Magnetic moments of BaMn3V4O12 (P1)

The starting structure is that of SrMn7O12 (Im-3), with the Mn on one of its sites replaced by V, and Sr replaced by Ba.

VASP relaxed the atoms and the lattice in PBE+U, with PBE PAW potentials (O, V_pv, Mn_pv, Ba_sv_GW), a 520 eV cutoff, Gaussian smearing of 0.05 eV, U = 3.25 eV on V d, U = 3.9 eV on Mn d and 4×4×4 k-points along the computed cell's own vectors. r2SCAN was run once at that geometry, with no U, from the same starting spins. The spins are collinear and spin–orbit coupling is left out, so no moment has an orbital part. An atom's moment is the part within a sphere round it, so the atoms' moments needn't add up to the cell's. In a test, such moments on V to Ni lay typically 0.2 to 0.4 μB from measured ordered moments. In a test, a search of spin orders like the one below ended with antiparallel spins for three in four known antiferromagnets, and with parallel ones for seven in eight ferromagnets.

Computing times, on virtual CPUs of a shared Intel Xeon server
Method | k-points | Work | Runs | Total CPU time
PBE+U (VASP) | 4×4×4 | 1 cell of 20 atoms, relaxed | 26 | 39 h
r2SCAN (VASP) | 4×4×4 | 1 cell of 20 atoms, fixed geometry | 1 | 2.3 h
A total includes any relaxation, mostly from another method's geometry, and further runs for band edges, spin states, other properties or references, whose cells and meshes can differ.

The PBE+U formation energy is against the pure elements, each relaxed by the same method but with no U on V or Mn. It includes the fitted corrections of Wang et al. (2021) that the Materials Project uses: −0.687 eV for each O, −1.700 eV for each V and −1.668 eV for each Mn. In a test on known compounds, such values lay typically 0.05 eV per atom from measured enthalpies, and over 0.18 in one case of ten. It doesn't show whether the crystal is stable against other compounds.

Net spin moment of the 20-atom cell: PBE+U gives 19.00 μB, r2SCAN gives 19.01 μB
Formation energy: PBE+U gives −2.421 eV/atom
Volume: PBE+U gives 11.08 Å³ per atom

In PBE+U the state given has parallel spins, and a gap at the computed k-points. Its spins started with sizes of 3 μB on V and 5 μB on Mn. The crystal was first relaxed from a start with parallel spins, and two other patterns of signs were then tried at that geometry. The first state was taken further. The nearest other had antiparallel spins that don't cancel, with a net moment of 5.00 μB for this cell, and lay 10 meV per atom of Mn or V above it. An order that wasn't tried may lie lower. While the symmetry was kept, the lowest of these states had partly filled d levels and no gap. So it was relaxed again with no symmetry, which lets the d orbitals fill otherwise. That lowered it by 24 meV per atom, and gave the structure and values here. The orders weren't compared again. Any distortions of under 0.02 Å were then averaged out. The crystal started in the space group Im-3 and ended in P1. That change may belong to this one state at 0 K, and need not be seen in a sample.

The crystal is triclinic, P1 (No. 1), with a = 6.553 Å, b = 6.609 Å, c = 6.613 Å, α = 110.5°, β = 108.1°, γ = 109.3°. These and the sites are of the conventional cell, and the computed one has 20 atoms.

Element | Site | Position | Spin moment in PBE+U (μB) | Spin moment in r2SCAN (μB)
O | 1a | 0.3185, 0.5058, 0.1939 | −0.04 | 0.00
O | 1a | 0.6851, 0.5067, 0.8174 | −0.05 | −0.03
O | 1a | 0.3141, 0.1321, 0.8207 | −0.07 | −0.04
O | 1a | 0.6803, 0.8728, 0.1910 | −0.05 | −0.01
O | 1a | 0.1788, 0.6854, 0.8930 | −0.06 | −0.05
O | 1a | 0.8187, 0.3154, 0.1098 | −0.06 | −0.05
O | 1a | 0.8166, 0.7013, 0.5181 | 0.00 | 0.00
O | 1a | 0.1864, 0.2989, 0.4895 | 0.00 | 0.00
O | 1a | 0.4972, 0.7938, 0.6892 | −0.04 | −0.04
O | 1a | 0.4990, 0.2027, 0.3120 | −0.04 | −0.05
O | 1a | 0.8895, 0.1838, 0.6917 | −0.03 | −0.03
O | 1a | 0.1091, 0.8147, 0.3102 | −0.05 | −0.04
V | 1a | 0.9945, 0.4964, 0.9962 | 1.29 | 1.36
V | 1a | 0.5032, 0.4954, 0.5058 | 1.19 | 1.29
V | 1a | 0.4982, 0.0005, 0.9968 | 1.82 | 1.73
V | 1a | 0.0087, 0.0024, 0.5072 | 1.23 | 1.31
Mn | 1a | 0.5006, 0.5024, 0.0047 | 4.06 | 3.98
Mn | 1a | 0.0040, 0.5024, 0.5018 | 4.51 | 4.31
Mn | 1a | 0.4995, 0.9610, 0.4638 | 4.56 | 4.40
Ba | 1a | 0.9991, 0.0019, 0.0038 | 0.01 | 0.01